Relaxed structures: NbTi3O8

The crystal structure of NbTi3O8 was changed from C2/m to P2/m or P63mc. The composition was held, and the atoms and the lattice relaxed within each structure's symmetry.

NbTi3O8 (P63mc), relaxed in PBEsol (Quantum ESPRESSO):
{"group": "P6_3mc", "cell": {"a": 5.896, "c": 9.242}, "sites": [["Nb", "2b", "1/3", "2/3", 0.4897], ["O", "2a", 0, 0, 0.3105], ["O", "2b", "1/3", "2/3", 0.1051], ["O", "6c", 0.0427, 0.5214, 0.3371], ["O", "6c", 0.1697, 0.3394, 0.5999], ["Ti", "6c", 0.1686, 0.3372, 0.2139]]}
